Computed properties of Zn6O4SeS (P-3m1)

This crystal was derived from Mg3O2S (P-3m1; itself made from MgO by substitution) by making a 1 + 1 superlattice of S and Se (0001) planes ({111} on the underlying cubic axes), then replacing Mg by Zn.

Method
Quantum ESPRESSO relaxed the cell in PBEsol, with GBRV 1.5 ultrasoft PBEsol pseudopotentials, cutoffs of 45 Ry for the orbitals and 360 Ry for the density, and Gaussian smearing of 0.1 eV. A copy was also relaxed with the machine-learned potential SevenNet-0.

Computing times, on virtual CPUs of a shared server
Method | k-points | One run
PBEsol (Quantum ESPRESSO) | 11×11×2 | 2.2 min on 8 CPUs
SevenNet-0 | n/a | under 1 s on 1 CPU
One run is the wall time to compute the 12-atom cell from scratch, at fixed geometry with those k-points, plus any analysis of its bands, orbitals and charges, which differs between methods.

A machine-learned potential finds that this structure, once disturbed, distorts and gains at least 170 meV per atom. The density of states is a broadened average over interpolated bands, and can be 20% or more from the value at the Fermi level itself. The formation energy's elemental references include the S8 molecule.

Structure
data_Zn6O4SeS
_symmetry_space_group_name_H-M 'P-3m1'
_symmetry_Int_Tables_number 164
_cell_length_a 3.233
_cell_length_b 3.233
_cell_length_c 15.907
_cell_angle_alpha 90
_cell_angle_beta 90
_cell_angle_gamma 120
loop_
_atom_site_label
_atom_site_fract_x
_atom_site_fract_y
_atom_site_fract_z
O1 0.3333 0.6667 0.1809
O2 0.6667 0.3333 0.3276
Zn1 0 0 0.2577
Zn2 0.6667 0.3333 0.111
Zn3 0.3333 0.6667 0.4043
Se1 0 0 0
S1 0 0 0.5

Properties
Method | Formation energy (eV/atom) | Volume per atom (Å³) | Density of states within 0.4 eV of E_F (states/eV per atom)
PBEsol | −0.902 | 12.00 | 0.10
SevenNet-0 | −0.937 | 12.29 | n/a

It has no band gap in PBEsol, and the states at the Fermi level are mainly Se p and Zn s.

Stability
At 0 K, SevenNet-0 finds almost no stiffness against one strain.